Relaxed structures: HfNb5C3N3

In HfNb5C3N3, one Hf atom in 4 was replaced by Zr or Pb. All runs used one cell of 48 atoms, in which the atoms and the lattice relaxed.

HfNb5C3N3 (P3m1), relaxed in PBEsol:
{"group": "P3m1", "cell": {"a": 3.05, "c": 16.234}, "sites": [["C", "1b", "1/3", "2/3", 0.1715], ["C", "1b", "1/3", "2/3", 0.8307], ["C", "1b", "1/3", "2/3", 0.9957], ["Hf", "1a", 0, 0, 0.0823], ["N", "1b", "1/3", "2/3", 0.3364], ["N", "1b", "1/3", "2/3", 0.5005], ["N", "1b", "1/3", "2/3", 0.665], ["Nb", "1a", 0, 0, 0.4167], ["Nb", "1a", 0, 0, 0.7528], ["Nb", "1c", "2/3", "1/3", 0.2474], ["Nb", "1c", "2/3", "1/3", 0.5844], ["Nb", "1c", "2/3", "1/3", 0.9165]]}

HfNb5C3N3 (P3m1), relaxed in HSE06:
{"group": "P3m1", "cell": {"a": 3.05, "c": 16.301}, "sites": [["C", "1b", "1/3", "2/3", 0.1716], ["C", "1b", "1/3", "2/3", 0.8306], ["C", "1b", "1/3", "2/3", 0.9951], ["Hf", "1a", 0, 0, 0.0827], ["N", "1b", "1/3", "2/3", 0.3362], ["N", "1b", "1/3", "2/3", 0.5007], ["N", "1b", "1/3", "2/3", 0.6655], ["Nb", "1a", 0, 0, 0.4165], ["Nb", "1a", 0, 0, 0.7536], ["Nb", "1c", "2/3", "1/3", 0.2468], ["Nb", "1c", "2/3", "1/3", 0.5846], ["Nb", "1c", "2/3", "1/3", 0.9161]]}

Zr substituting for Hf in HfNb5C3N3 (P3m1), 1 in 4, relaxed in r2SCAN:
{"group": "P3m1", "cell": {"a": 6.134, "c": 16.419}, "sites": [["C", "1c", "2/3", "1/3", 0.004], ["C", "1c", "2/3", "1/3", 0.1692], ["C", "1c", "2/3", "1/3", 0.8288], ["C", "3d", 0.1665, 0.3331, 0.1694], ["C", "3d", 0.1674, 0.3349, 0.8284], ["C", "3d", 0.1675, 0.335, 0.0046], ["Hf", "3d", 0.0003, 0.5001, 0.9176], ["N", "1c", "2/3", "1/3", 0.3347], ["N", "1c", "2/3", "1/3", 0.4994], ["N", "1c", "2/3", "1/3", 0.6638], ["N", "3d", 0.1665, 0.3331, 0.6637], ["N", "3d", 0.1667, 0.3333, 0.4994], ["N", "3d", 0.1667, 0.3333, 0.3347], ["Nb", "1a", 0, 0, 0.2464], ["Nb", "1a", 0, 0, 0.5835], ["Nb", "1b", "1/3", "2/3", 0.0837], ["Nb", "1b", "1/3", "2/3", 0.4155], ["Nb", "1b", "1/3", "2/3", 0.7532], ["Nb", "3d", 0, 0.5, 0.2464], ["Nb", "3d", 0.3333, 0.1667, 0.4155], ["Nb", "3d", 0.3335, 0.1668, 0.7534], ["Nb", "3d", 0.3336, 0.1668, 0.0835], ["Nb", "3d", 0.5, 0, 0.5835], ["Zr", "1a", 0, 0, 0.9176]]}

Zr substituting for Hf in HfNb5C3N3 (P3m1), 1 in 4, relaxed in PBEsol:
{"group": "P3m1", "cell": {"a": 6.103, "c": 16.245}, "sites": [["C", "1c", "2/3", "1/3", 0.0043], ["C", "1c", "2/3", "1/3", 0.1695], ["C", "1c", "2/3", "1/3", 0.8284], ["C", "3d", 0.1666, 0.3331, 0.1696], ["C", "3d", 0.1673, 0.3347, 0.8279], ["C", "3d", 0.1674, 0.3348, 0.0049], ["Hf", "3d", 0.0003, 0.5001, 0.9177], ["N", "1c", "2/3", "1/3", 0.335], ["N", "1c", "2/3", "1/3", 0.4994], ["N", "1c", "2/3", "1/3", 0.6634], ["N", "3d", 0.1665, 0.3331, 0.6633], ["N", "3d", 0.1667, 0.3333, 0.3351], ["N", "3d", 0.1667, 0.3334, 0.4994], ["Nb", "1a", 0, 0, 0.2473], ["Nb", "1a", 0, 0, 0.5831], ["Nb", "1b", "1/3", "2/3", 0.084], ["Nb", "1b", "1/3", "2/3", 0.4157], ["Nb", "1b", "1/3", "2/3", 0.7522], ["Nb", "3d", 0, 0.5, 0.2473], ["Nb", "3d", "1/3", "1/6", 0.4156], ["Nb", "3d", 0.3335, 0.1667, 0.7524], ["Nb", "3d", 0.3336, 0.1668, 0.0838], ["Nb", "3d", 0.5, 0, 0.5832], ["Zr", "1a", 0, 0, 0.9177]]}

Zr substituting for Hf in HfNb5C3N3 (P3m1), 1 in 4, relaxed in HSE06:
{"group": "P3m1", "cell": {"a": 6.102, "c": 16.309}, "sites": [["C", "1c", "2/3", "1/3", 0.0049], ["C", "1c", "2/3", "1/3", 0.1695], ["C", "1c", "2/3", "1/3", 0.8283], ["C", "3d", 0.1666, 0.3331, 0.1696], ["C", "3d", 0.1672, 0.3344, 0.828], ["C", "3d", 0.1672, 0.3344, 0.0054], ["Hf", "3d", 0.0002, 0.5001, 0.9173], ["N", "1c", "2/3", "1/3", 0.3346], ["N", "1c", "2/3", "1/3", 0.4992], ["N", "1c", "2/3", "1/3", 0.6637], ["N", "3d", 0.1666, 0.3331, 0.6636], ["N", "3d", 0.1667, 0.3333, 0.4992], ["N", "3d", "1/6", 0.3333, 0.3346], ["Nb", "1a", 0, 0, 0.2465], ["Nb", "1a", 0, 0, 0.5833], ["Nb", "1b", "1/3", "2/3", 0.0843], ["Nb", "1b", "1/3", "2/3", 0.4154], ["Nb", "1b", "1/3", "2/3", 0.7529], ["Nb", "3d", 0.0001, 0.5, 0.2465], ["Nb", "3d", 0.3333, 0.1667, 0.4154], ["Nb", "3d", 0.3334, 0.1667, 0.753], ["Nb", "3d", 0.3336, 0.1668, 0.0841], ["Nb", "3d", 0.5, 0, 0.5834], ["Zr", "1a", 0, 0, 0.9173]]}

Pb substituting for Hf in HfNb5C3N3 (P3m1), 1 in 4, relaxed in r2SCAN:
{"group": "P3m1", "cell": {"a": 6.13, "c": 16.582}, "sites": [["C", "1c", "2/3", "1/3", 0.0047], ["C", "1c", "2/3", "1/3", 0.1718], ["C", "1c", "2/3", "1/3", 0.8288], ["C", "3d", 0.1667, 0.3334, 0.1714], ["C", "3d", 0.171, 0.3421, 0.0092], ["C", "3d", 0.1716, 0.3433, 0.8236], ["Hf", "3d", 0.0021, 0.501, 0.917], ["N", "1c", "2/3", "1/3", 0.3355], ["N", "1c", "2/3", "1/3", 0.4988], ["N", "1c", "2/3", "1/3", 0.6621], ["N", "3d", 0.1664, 0.3329, 0.6615], ["N", "3d", 0.1666, 0.3333, 0.3355], ["N", "3d", 0.1667, 0.3335, 0.4987], ["Nb", "1a", 0, 0, 0.2472], ["Nb", "1a", 0, 0, 0.5823], ["Nb", "1b", "1/3", "2/3", 0.0898], ["Nb", "1b", "1/3", "2/3", 0.4156], ["Nb", "1b", "1/3", "2/3", 0.7469], ["Nb", "3d", 0.0002, 0.5001, 0.2479], ["Nb", "3d", 0.3331, 0.1666, 0.4155], ["Nb", "3d", 0.3371, 0.1686, 0.0868], ["Nb", "3d", 0.3384, 0.1692, 0.7503], ["Nb", "3d", 0.5, 0.0001, 0.582], ["Pb", "1a", 0, 0, 0.9187]]}

Pb substituting for Hf in HfNb5C3N3 (P3m1), 1 in 4, relaxed in PBEsol:
{"group": "P3m1", "cell": {"a": 6.097, "c": 16.411}, "sites": [["C", "1c", "2/3", "1/3", 0.005], ["C", "1c", "2/3", "1/3", 0.1721], ["C", "1c", "2/3", "1/3", 0.8281], ["C", "3d", 0.1666, 0.3333, 0.1716], ["C", "3d", 0.171, 0.342, 0.0094], ["C", "3d", 0.1715, 0.3429, 0.8233], ["Hf", "3d", 0.0022, 0.5011, 0.9172], ["N", "1c", "2/3", "1/3", 0.3359], ["N", "1c", "2/3", "1/3", 0.4987], ["N", "1c", "2/3", "1/3", 0.6617], ["N", "3d", 0.1663, 0.3326, 0.6612], ["N", "3d", 0.1666, 0.3332, 0.3358], ["N", "3d", 0.1667, 0.3334, 0.4987], ["Nb", "1a", 0, 0, 0.2481], ["Nb", "1a", 0, 0, 0.5819], ["Nb", "1b", "1/3", "2/3", 0.0902], ["Nb", "1b", "1/3", "2/3", 0.4158], ["Nb", "1b", "1/3", "2/3", 0.7458], ["Nb", "3d", 0.0001, 0.5001, 0.2487], ["Nb", "3d", 0.3331, 0.1666, 0.4157], ["Nb", "3d", 0.3371, 0.1685, 0.0871], ["Nb", "3d", 0.338, 0.169, 0.7492], ["Nb", "3d", 0.5, 0, 0.5817], ["Pb", "1a", 0, 0, 0.9182]]}

Pb substituting for Hf in HfNb5C3N3 (P3m1), 1 in 4, relaxed in HSE06:
{"group": "P3m1", "cell": {"a": 6.095, "c": 16.469}, "sites": [["C", "1c", "2/3", "1/3", 0.0056], ["C", "1c", "2/3", "1/3", 0.1721], ["C", "1c", "2/3", "1/3", 0.8284], ["C", "3d", 0.1668, 0.3336, 0.1715], ["C", "3d", 0.1702, 0.3404, 0.0098], ["C", "3d", 0.171, 0.342, 0.8234], ["Hf", "3d", 0.0018, 0.5009, 0.9165], ["N", "1c", "2/3", "1/3", 0.3352], ["N", "1c", "2/3", "1/3", 0.4986], ["N", "1c", "2/3", "1/3", 0.6619], ["N", "3d", 0.1666, 0.3331, 0.6617], ["N", "3d", 0.1666, 0.3333, 0.3352], ["N", "3d", 0.1667, 0.3335, 0.4985], ["Nb", "1a", 0, 0, 0.2473], ["Nb", "1a", 0, 0, 0.5823], ["Nb", "1b", "1/3", "2/3", 0.0896], ["Nb", "1b", "1/3", "2/3", 0.4155], ["Nb", "1b", "1/3", "2/3", 0.7466], ["Nb", "3d", 0.0006, 0.5003, 0.2479], ["Nb", "3d", 0.3331, 0.1666, 0.4154], ["Nb", "3d", 0.3373, 0.1687, 0.0875], ["Nb", "3d", 0.3394, 0.1697, 0.7501], ["Nb", "3d", 0.5, 0, 0.5819], ["Pb", "1a", 0, 0, 0.919]]}
